Relaxed structures: SrPbNb2O6

A uniaxial stress strained SrPbNb2O6 along [001]. Positive strain is tensile. The atoms and the rest of the lattice relaxed, so that the only stress is the imposed one.

SrPbNb2O6 (P4/mmm), -2% uniaxial strain along [001], relaxed in PBE (VASP):
{"group": "P4/mmm", "cell": {"a": 4.087, "c": 8.004}, "sites": [["Nb", "2h", 0.5, 0.5, 0.2518], ["O", "1c", 0.5, 0.5, 0], ["O", "1d", 0.5, 0.5, 0.5], ["O", "4i", 0, 0.5, 0.2558], ["Pb", "1a", 0, 0, 0], ["Sr", "1b", 0, 0, 0.5]]}

SrPbNb2O6 (P4/mmm), -1% uniaxial strain along [001], relaxed in PBE (VASP):
{"group": "P4/mmm", "cell": {"a": 4.077, "c": 8.085}, "sites": [["Nb", "2h", 0.5, 0.5, 0.2523], ["O", "1c", 0.5, 0.5, 0], ["O", "1d", 0.5, 0.5, 0.5], ["O", "4i", 0, 0.5, 0.2562], ["Pb", "1a", 0, 0, 0], ["Sr", "1b", 0, 0, 0.5]]}

SrPbNb2O6 (P4/mmm), +1% uniaxial strain along [001], relaxed in PBE (VASP):
{"group": "P4/mmm", "cell": {"a": 4.056, "c": 8.249}, "sites": [["Nb", "2h", 0.5, 0.5, 0.2535], ["O", "1c", 0.5, 0.5, 0], ["O", "1d", 0.5, 0.5, 0.5], ["O", "4i", 0, 0.5, 0.2571], ["Pb", "1a", 0, 0, 0], ["Sr", "1b", 0, 0, 0.5]]}

SrPbNb2O6 (P4/mmm), +2% uniaxial strain along [001], relaxed in PBE (VASP):
{"group": "P4/mmm", "cell": {"a": 4.047, "c": 8.33}, "sites": [["Nb", "2h", 0.5, 0.5, 0.2542], ["O", "1c", 0.5, 0.5, 0], ["O", "1d", 0.5, 0.5, 0.5], ["O", "4i", 0, 0.5, 0.2576], ["Pb", "1a", 0, 0, 0], ["Sr", "1b", 0, 0, 0.5]]}

SrPbNb2O6 (P4/mmm), +2% uniaxial strain along [001], other dimensions held, relaxed in PBE (VASP):
{"group": "P4/mmm", "cell": {"a": 4.066, "c": 8.33}, "sites": [["Nb", "2h", 0.5, 0.5, 0.2541], ["O", "1c", 0.5, 0.5, 0], ["O", "1d", 0.5, 0.5, 0.5], ["O", "4i", 0, 0.5, 0.2575], ["Pb", "1a", 0, 0, 0], ["Sr", "1b", 0, 0, 0.5]]}
